Cr2Ni5Rh (I4/mmm)

This crystal was built from CrRh3 (Pm-3m) by replacing 83.3% of the Rh by Ni in an ordered pattern.

How was it computed?
VASP relaxed the cell in r2SCAN, with PBE PAW potentials (Cr, Ni, Rh_pv), a 450 eV cutoff, Gaussian smearing of 0.1 eV. A copy was also relaxed with PBEsol (Quantum ESPRESSO) and the machine-learned potential PET-OMat-S.

Computing times, on virtual CPUs of a shared Intel Xeon server
Method | k-points | One run
r2SCAN (VASP) | 9×9×9 | not given
PBEsol (Quantum ESPRESSO) | 9×9×9 | 5.6 min on 16 CPUs
OFR2 (VASP) | 9×9×9 | not given
PET-OMat-S | n/a | under 1 s on 1 CPU
PBEsol+DMFT (w2dynamics) | 12×12×12 | not given
One run is the wall time to compute the 8-atom cell from scratch, at fixed geometry with those k-points, plus any analysis of its bands, orbitals and charges, which differs between methods. DMFT's k-points and times are for primitive cells, which can have fewer atoms, and one run covers its bands and all the iterations of its loop.

r2SCAN tends to overstate a metal's moments. The density of states is a broadened average over interpolated bands, and can be 20% or more from the value at the Fermi level itself. Bulk Cr2Ni5Rh was computed with parallel spins. At its relaxed geometry under PBEsol, one antiparallel start ends about 20 meV per magnetic atom higher, and no other order was tried. That test may not hold for r2SCAN, which finds much larger moments. A review of the runs doubts the spin moment per atom, density of states and volume per atom from r2SCAN (VASP), as the run may have ended in a false, metastable or unconverged electronic or spin state.

Where are the atoms?
The crystal is tetragonal (I4/mmm). Its primitive cell in JSON:
{"lattice_angstrom": [[3.5668, 0.0, 3.6142], [0.0, 3.5668, 3.6142], [-3.5668, -3.5668, 0.0]], "species": ["Cr", "Cr", "Ni", "Ni", "Ni", "Ni", "Ni", "Rh"], "fractional": [[0.0, 0.0, 0.0], [0.5, 0.5, 0.5], [0.0, 0.5, 0.0], [0.5, 0.0, 0.5], [0.5, 0.0, 0.0], [0.0, 0.5, 0.5], [0.0, 0.0, 0.5], [0.5, 0.5, 0.0]]}

What is known of its stability?
At 0 K, PET-OMat-S finds no imaginary vibration in a supercell of 64 atoms.

What does the calculation predict?
Spin moment per atom (μB): r2SCAN gives 0.80, PBEsol gives 0.44
Volume per atom (Å³): r2SCAN gives 11.49, PBEsol gives 11.14, PET-OMat-S gives 11.57
Bulk modulus (GPa): PET-OMat-S gives 195
Density of states within 0.4 eV of E_F (states/eV per atom): r2SCAN gives 1.16, PBEsol gives 1.24

It has no band gap in r2SCAN, and the states at the Fermi level are mainly Ni d and Cr d. Dynamical mean-field theory (PBEsol+DMFT in w2dynamics; U = 4.5 eV and J = 0.7 eV on Cr d; U = 8.5 eV and J = 0.93 eV on Ni d; U = 4.5 eV and J = 0.67 eV on Rh d) describes the paramagnet at 600 K. Such results depend on U and J. The paramagnet is a bad metal, in which d electrons of Cr scatter too strongly to form quasiparticles, so it has no mass enhancement. It has unscreened d moments of up to 2.6 μB.